Relaxed structures: AgAu3Cu2Sn2

One point defect at a time was put into AgAu3Cu2Sn2: Au-on-Cu antisite (next to 2 Ag, 3 Au, 2 Cu and 3 Sn); Ag vacancy. The perfect cell has 32 atoms. Its lattice was held, and the atoms relaxed.

AgAu3Cu2Sn2 (Pm), relaxed in r2SCAN:
{"group": "Pm", "cell": {"a": 5.47, "b": 4.149, "c": 6.522, "beta": 101.52}, "sites": [["Ag", "1a", 0.6492, 0, 0.9482], ["Au", "1a", 0.1315, 0, 0.852], ["Au", "1b", 0.4054, 0.5, 0.133], ["Au", "1b", 0.7665, 0.5, 0.6988], ["Cu", "1a", 0.1648, 0, 0.2684], ["Cu", "1b", 0.919, 0.5, 0.1391], ["Sn", "1a", 0.7141, 0, 0.3933], ["Sn", "1b", 0.2495, 0.5, 0.5672]]}

AgAu3Cu2Sn2 (Pm), relaxed in PBEsol:
{"group": "Pm", "cell": {"a": 5.388, "b": 4.204, "c": 6.353, "beta": 101.94}, "sites": [["Ag", "1b", 0.6631, 0.5, 0.9596], ["Au", "1a", 0.389, 0, 0.1115], ["Au", "1a", 0.7763, 0, 0.7133], ["Au", "1b", 0.1384, 0.5, 0.831], ["Cu", "1a", 0.9093, 0, 0.1611], ["Cu", "1b", 0.162, 0.5, 0.2576], ["Sn", "1a", 0.2571, 0, 0.5601], ["Sn", "1b", 0.7047, 0.5, 0.4058]]}

A neutral Au-on-Cu antisite (next to 2 Ag, 3 Au, 2 Cu and 3 Sn) in AgAu3Cu2Sn2 (Pm), 32-atom cell, relaxed in r2SCAN:
32
Lattice="0 8.299 0 7.609 -4.1495 -0.5597 0.9771 0 -9.2597" pbc="T T T"
Au 6.581 -2.075 -9.412
Au 6.483 2.075 -9.309
Au 8.324 0.012 -8.439
Au 8.324 4.138 -8.439
Sn 4.984 -0.088 -8.178
Au 2.668 2.075 -8.186
Sn 4.984 4.237 -8.178
Au 2.781 6.224 -8.139
Sn 7.55 -2.075 -6.576
Sn 7.704 2.075 -6.597
Ag 2.917 -0.024 -6.156
Au 4.79 2.075 -6.23
Ag 2.917 4.173 -6.156
Cu 4.674 -2.075 -6.039
Cu 6.054 -0.063 -5.44
Cu 6.054 4.213 -5.44
Au 2.226 2.075 -4.422
Au 2.31 6.224 -4.379
Au 6.213 2.075 -3.768
Au 6.064 -2.075 -3.716
Au 4.09 0.041 -3.543
Au 4.09 4.108 -3.543
Sn 0.729 0.007 -3.204
Sn 0.729 4.142 -3.204
Ag 6.276 0.043 -1.798
Ag 6.276 4.107 -1.798
Sn 3.254 6.224 -1.666
Sn 3.247 2.075 -1.646
Cu 0.358 2.075 -1.197
Cu 0.394 6.224 -1.143
Cu 1.666 0.003 -0.587
Cu 1.666 4.146 -0.587

A neutral Au-on-Cu antisite (next to 2 Ag, 3 Au, 2 Cu and 3 Sn) in AgAu3Cu2Sn2 (Pm), 32-atom cell, relaxed in PBEsol:
32
Lattice="0 8.4087 0 7.4139 -4.2043 -0.5095 0.9029 0 -9.0962" pbc="T T T"
Au 6.453 -2.102 -9.248
Au 6.342 2.102 -9.148
Au 8.016 0.018 -8.19
Au 8.016 4.186 -8.19
Sn 4.86 -0.088 -8.06
Sn 4.86 4.292 -8.06
Au 2.467 2.102 -8
Au 2.61 6.307 -7.96
Sn 7.313 -2.102 -6.383
Sn 7.481 2.102 -6.392
Au 4.633 2.102 -6.144
Cu 4.54 -2.102 -5.973
Ag 2.844 -0.027 -6.05
Ag 2.844 4.232 -6.05
Cu 5.826 -0.058 -5.29
Cu 5.826 4.262 -5.29
Au 2.205 2.102 -4.372
Au 2.324 6.307 -4.312
Au 5.972 2.102 -3.658
Au 5.79 -2.102 -3.598
Au 3.915 0.062 -3.393
Au 3.915 4.142 -3.393
Sn 0.737 -0.002 -3.208
Sn 0.737 4.206 -3.208
Ag 6.15 0.036 -1.756
Ag 6.15 4.169 -1.756
Sn 3.149 2.102 -1.551
Sn 3.167 6.307 -1.578
Cu 0.374 2.102 -1.255
Cu 0.381 6.307 -1.15
Cu 1.586 0.004 -0.537
Cu 1.586 4.2 -0.537

A neutral Ag vacancy in AgAu3Cu2Sn2 (Pm), 32-atom cell, relaxed in r2SCAN:
31
Lattice="0 8.299 0 7.609 -4.1495 -0.5597 0.9771 0 -9.2597" pbc="T T T"
Au 6.463 -1.955 -9.325
Au 6.463 1.955 -9.325
Au 8.404 0 -8.5
Au 8.401 4.149 -8.474
Sn 4.98 4.149 -8.191
Au 2.807 2.056 -8.027
Au 2.807 6.243 -8.027
Sn 4.749 0 -7.881
Sn 7.574 -2.149 -6.633
Sn 7.574 2.149 -6.633
Ag 3 4.149 -6.115
Cu 4.624 -1.926 -5.935
Cu 4.624 1.926 -5.935
Cu 5.797 4.149 -5.551
Cu 6.252 0 -5.544
Au 2.289 1.887 -4.601
Au 2.289 6.412 -4.601
Au 4.232 0 -3.86
Au 6.24 -2.142 -3.804
Au 6.24 2.142 -3.804
Au 3.986 4.149 -3.487
Sn 0.716 0 -3.15
Sn 0.873 4.149 -3.239
Ag 6.286 0 -1.902
Sn 3.262 1.977 -1.743
Ag 6.161 4.149 -1.741
Sn 3.262 6.322 -1.743
Cu 0.324 2.063 -0.996
Cu 0.324 6.236 -0.996
Cu 1.682 0 -0.56
Cu 1.699 4.149 -0.612

A neutral Ag vacancy in AgAu3Cu2Sn2 (Pm), 32-atom cell, relaxed in PBEsol:
31
Lattice="0 8.4087 0 7.4139 -4.2043 -0.5095 0.9029 0 -9.0962" pbc="T T T"
Au 6.302 -1.984 -9.154
Au 6.302 1.984 -9.154
Au 8.097 0 -8.228
Au 8.038 4.204 -8.203
Sn 4.856 4.204 -8.101
Sn 4.576 0 -7.761
Au 2.605 2.06 -7.831
Au 2.605 6.349 -7.831
Sn 7.342 -2.153 -6.433
Sn 7.342 2.153 -6.433
Ag 2.963 4.204 -6.032
Cu 4.55 -1.979 -5.903
Cu 4.55 1.979 -5.903
Cu 6.056 0 -5.388
Cu 5.666 4.204 -5.386
Au 2.275 1.955 -4.541
Au 2.275 6.453 -4.541
Au 5.97 -2.162 -3.66
Au 4.058 0 -3.725
Au 5.97 2.162 -3.66
Au 3.836 4.204 -3.359
Sn 0.704 0 -3.191
Sn 0.869 4.204 -3.222
Ag 6.155 0 -1.833
Sn 3.152 1.984 -1.669
Ag 6.055 4.204 -1.688
Sn 3.152 6.424 -1.669
Cu 0.339 2.103 -1.041
Cu 0.339 6.305 -1.041
Cu 1.553 0 -0.513
Cu 1.632 4.204 -0.546
